Crystal record: CrRhNi2 (F222)

The starting structure is a calculated one from the Alexandria database (agm003192092).

The geometry is from r2SCAN (VASP, 450 eV cutoff) under symmetry constraints. Single-point runs followed with mBEEF (VASP). Values from PBEsol (VASP) and the machine-learned potential MACE-MPA-0 follow a separate relaxation.

Computing times, on virtual CPUs of a shared Intel Xeon server
Method | k-points | One run
r2SCAN (VASP) | 9×9×8 | not given
PBEsol (VASP) | 9×9×8 | not given
mBEEF (VASP) | 9×9×8 | not given
LAK (VASP) | 9×9×8 | not given
MACE-MPA-0 | n/a | under 1 s on 1 CPU
PBEsol+DMFT (w2dynamics) | 14×14×14 | 11 min on 16 CPUs
One run is the wall time to compute the 8-atom cell from scratch, at fixed geometry with those k-points, plus any analysis of its bands, orbitals and charges, which differs between methods. DMFT's k-points and times are for primitive cells, which can have fewer atoms, and one run covers its bands and all the iterations of its loop.

To within 0.02 Å, the relaxed crystal has the higher symmetry I-4m2. In a test of crystals so near a higher symmetry, about one in twenty had stopped over 1 meV per atom short of its minimum. r2SCAN tends to overstate a metal's moments. mBEEF is a meta-GGA that was fitted to molecules, solids and adsorption together. The density of states is a broadened average over interpolated bands, and can be 20% or more from the value at the Fermi level itself. Bulk CrRhNi2 was computed with one antiparallel order, which can lower its symmetry. At its relaxed geometry under PBEsol, the parallel order ends about 25 meV per magnetic atom higher, and no other order was tried. That test may not hold for r2SCAN, which finds much larger moments.

The crystal is orthorhombic (F222). Its 8-atom cell in POSCAR format:
CrRhNi2
1.0
0 -2.5541 3.6578
0 2.5541 3.6578
-5.11 0 0
Cr Ni Rh
2 4 2
Direct
0 0 0
0.5 0.5 0.5
0.5 0.5 0
0 0.5 0.25
0 0 0.5
0.5 0 0.75
0.5 0 0.25
0 0.5 0.75

Spin moment per atom (μB): PBEsol gives 0.00, mBEEF gives 0.18
Volume per atom (Å³): PBEsol gives 11.44, MACE-MPA-0 gives 12.05
Bulk modulus (GPa): MACE-MPA-0 gives 210
Density of states within 0.4 eV of E_F (states/eV per atom): PBEsol gives 1.23, mBEEF gives 1.00

Dynamical mean-field theory (PBEsol+DMFT in w2dynamics; U = 4.5 eV and J = 0.7 eV on Cr d; U = 8.5 eV and J = 0.93 eV on Ni d; U = 4.5 eV and J = 0.67 eV on Rh d) describes the paramagnet at 600 K. Such results depend on U and J. The paramagnet is a metal whose quasiparticles are damped, so its mass enhancement is rough. It has a mass enhancement of 2.5 and unscreened d moments of up to 1.7 μB.

At 0 K, MACE-MPA-0 finds no imaginary vibration in a supercell of 64 atoms.